Relaxed structures: Ge4SSe3

In Ge4SSe3, one S atom in 4 (site 1 of 2) was replaced by P, Cl or I. All runs used one cell of 32 atoms, in which the atoms and the lattice relaxed.

P substituting for S (site 1 of 2) in Ge4SSe3 (Pm), 1 in 4, relaxed in r2SCAN+rVV10:
32
Lattice="0 -7.4459 0 8.965 0 0.0124 -4.4672 -3.723 10.877" pbc="T T T"
Ge 3.612 -3.723 0.5
Ge 3.955 -7.446 1.329
Ge -0.483 -7.446 1.377
Ge -0.515 -3.723 1.415
Se 2.203 -5.628 1.535
Se 2.203 -1.818 1.535
Se 6.769 -5.585 1.661
Se 6.769 -1.861 1.661
Se 4.528 -3.723 3.82
Se 0.102 -7.446 3.908
Se 4.477 -7.446 3.862
Se 0.069 -3.723 3.914
Ge 1.813 -5.565 4.062
Ge 1.813 -1.881 4.062
Ge 6.163 -5.55 4.179
Ge 6.163 -1.896 4.179
Ge 2.811 -7.446 6.784
Ge 2.826 -3.723 6.767
Ge -1.661 -3.723 6.889
Ge -1.645 -7.446 6.982
Se 4.513 -9.302 7.1
Se 4.513 -5.59 7.1
S -0.072 -9.308 7.154
S -0.072 -5.584 7.154
S -2.253 -3.723 9.248
P -2.297 -7.446 9.343
Se 2.206 -7.446 9.262
Se 2.193 -3.723 9.291
Ge 0.497 -9.311 9.474
Ge 0.497 -5.58 9.474
Ge -3.834 -9.334 9.593
Ge -3.834 -5.558 9.593

P substituting for S (site 1 of 2) in Ge4SSe3 (Pm), 1 in 4, relaxed in rVV10:
32
Lattice="0 -7.7146 0 8.9709 0 0.0064 -4.4778 -3.8573 11.1335" pbc="T T T"
Ge 3.617 -3.857 0.649
Ge -0.561 -7.715 1.409
Ge 3.919 -7.715 1.354
Ge -0.581 -3.857 1.444
Se 2.131 -5.822 1.577
Se 2.131 -1.892 1.577
Se 6.666 -5.784 1.665
Se 6.666 -1.931 1.665
Se 4.397 -7.715 3.95
Se 4.434 -3.857 3.904
Se -0.008 -7.715 4.011
Se -0.042 -3.857 4.016
Ge 1.732 -5.768 4.181
Ge 1.732 -1.947 4.181
Ge 6.116 -5.75 4.254
Ge 6.116 -1.965 4.254
Ge 2.862 -3.857 6.92
Ge 2.836 -7.715 6.952
Ge -1.598 -3.857 7.069
Se 4.592 -9.636 7.206
Ge -1.583 -7.715 7.162
Se 4.592 -5.793 7.206
S 0.023 -9.643 7.297
S 0.023 -5.786 7.297
Se 2.307 -7.715 9.507
S -2.17 -3.857 9.484
Se 2.291 -3.857 9.523
P -2.225 -7.715 9.583
Ge 0.551 -9.653 9.687
Ge 0.551 -5.776 9.687
Ge -3.786 -9.656 9.777
Ge -3.786 -5.773 9.777

Cl substituting for S (site 1 of 2) in Ge4SSe3 (Pm), 1 in 4, relaxed in r2SCAN+rVV10:
32
Lattice="0 -7.4938 0 9.0473 0 0.0536 -4.4565 -3.7469 10.793" pbc="T T T"
Ge -0.521 -7.494 1.261
Ge 4.003 -7.494 1.339
Ge -0.454 -3.747 1.328
Ge 4.012 -3.747 1.354
Se 6.849 -5.613 1.606
Se 6.849 -1.88 1.606
Se 2.294 -5.629 1.651
Se 2.294 -1.865 1.651
Se 4.587 -7.494 3.84
Se 0.085 -7.494 3.932
Se 0.054 -3.747 3.861
Se 4.607 -3.747 3.865
Ge 6.302 -5.634 4.095
Ge 6.302 -1.86 4.095
Ge 1.79 -5.584 4.174
Ge 1.79 -1.91 4.174
Ge -1.359 -7.494 6.256
Ge 2.83 -3.747 6.746
Ge 2.867 -7.494 6.816
Ge -1.619 -3.747 6.754
S -0.021 -9.395 7.037
S -0.021 -5.593 7.037
Se 4.555 -9.386 7.107
Se 4.555 -5.602 7.107
Cl -2.326 -7.494 9.2
S -2.251 -3.747 9.162
Se 2.139 -3.747 9.223
Se 2.198 -7.494 9.252
Ge 0.429 -9.339 9.417
Ge 0.429 -5.648 9.417
Ge 5.103 -9.578 9.591
Ge 5.103 -5.409 9.591

Cl substituting for S (site 1 of 2) in Ge4SSe3 (Pm), 1 in 4, relaxed in rVV10:
32
Lattice="0 -7.7918 0 8.9024 0 0.0194 -4.428 -3.8959 11.1556" pbc="T T T"
Ge 3.887 -7.792 1.385
Ge 8.332 -7.792 1.37
Ge -0.514 -3.896 1.417
Ge 3.879 -3.896 1.367
Se 6.618 -5.836 1.618
Se 6.618 -1.956 1.618
Se 2.14 -5.855 1.656
Se 2.14 -1.937 1.656
Se 4.393 -7.792 3.959
Se -0.055 -3.896 4.019
Se 4.409 -3.896 3.966
Se -0.028 -7.792 4.074
Ge 6.141 -5.848 4.19
Ge 6.141 -1.944 4.19
Ge 1.716 -5.818 4.255
Ge 1.716 -1.974 4.255
Ge -1.359 -7.792 6.635
Ge 2.812 -3.896 6.916
Ge 2.816 -7.792 7.003
Ge -1.587 -3.896 7.019
Se 4.567 -9.744 7.234
Se 4.567 -5.839 7.234
S 0.048 -9.754 7.293
S 0.048 -5.829 7.293
Cl -2.211 -7.792 9.544
S -2.212 -3.896 9.482
Se 2.272 -3.896 9.529
Se 2.266 -7.792 9.553
Ge 0.484 -9.712 9.732
Ge 0.484 -5.872 9.732
Ge 4.983 -9.937 9.811
Ge 4.983 -5.646 9.811

I substituting for S (site 1 of 2) in Ge4SSe3 (Pm), 1 in 4, relaxed in r2SCAN+rVV10:
32
Lattice="0 -7.5392 0 9.1062 0 0.0514 -4.4882 -3.7696 10.8909" pbc="T T T"
Ge -0.504 -7.539 1.342
Ge 4.044 -7.539 1.391
Ge -0.449 -3.77 1.37
Ge 4.052 -3.77 1.426
Se 2.338 -5.667 1.714
Se 6.919 -5.653 1.651
Se 2.338 -1.872 1.714
Se 6.919 -1.886 1.651
Se 4.645 -7.539 3.885
Se 0.075 -3.77 3.891
Se 4.668 -3.77 3.923
Se 0.117 -7.539 3.97
Ge 6.359 -5.671 4.138
Ge 6.359 -1.868 4.138
Ge 1.815 -5.613 4.219
Ge 1.815 -1.926 4.219
Ge -1.317 -7.539 6.304
Ge -1.625 -3.77 6.814
Ge 2.806 -3.77 6.761
Ge 2.829 -7.539 6.869
S 0.008 -9.481 7.082
Se 4.526 -9.439 7.113
S 0.008 -5.597 7.082
Se 4.526 -5.639 7.113
S -2.369 -3.77 9.209
I -2.25 -7.539 9.348
Se 2.187 -7.539 9.325
Se 2.207 -3.77 9.271
Ge 0.458 -9.429 9.471
Ge 0.458 -5.649 9.471
Ge 4.962 -9.723 9.601
Ge 4.962 -5.355 9.601

I substituting for S (site 1 of 2) in Ge4SSe3 (Pm), 1 in 4, relaxed in rVV10:
32
Lattice="0 -7.8684 0 8.9235 0 0.0268 -4.4298 -3.9342 11.2799" pbc="T T T"
Ge 8.368 -7.868 1.426
Ge 3.904 -7.868 1.457
Ge -0.507 -3.934 1.464
Ge 3.917 -3.934 1.501
Se 2.167 -5.913 1.74
Se 6.651 -5.9 1.66
Se 2.167 -1.956 1.74
Se 6.651 -1.969 1.66
Se 4.425 -7.868 4.023
Se 0.005 -7.868 4.12
Se -0.049 -3.934 4.061
Se 4.459 -3.934 4.078
Ge 6.181 -5.921 4.237
Ge 6.181 -1.947 4.237
Ge 1.731 -5.864 4.316
Ge 1.731 -2.004 4.316
Ge -1.287 -7.868 6.631
Ge 2.814 -3.934 6.94
Ge 2.804 -7.868 7.087
Ge -1.591 -3.934 7.111
S 0.077 -9.88 7.344
Se 4.55 -9.837 7.289
S 0.077 -5.857 7.344
Se 4.55 -5.9 7.289
S -2.301 -3.934 9.569
Se 2.323 -3.934 9.582
I -2.143 -7.868 9.75
Se 2.252 -7.868 9.653
Ge 0.514 -9.839 9.781
Ge 0.514 -5.898 9.781
Ge 4.842 -10.127 9.874
Ge 4.842 -5.61 9.874
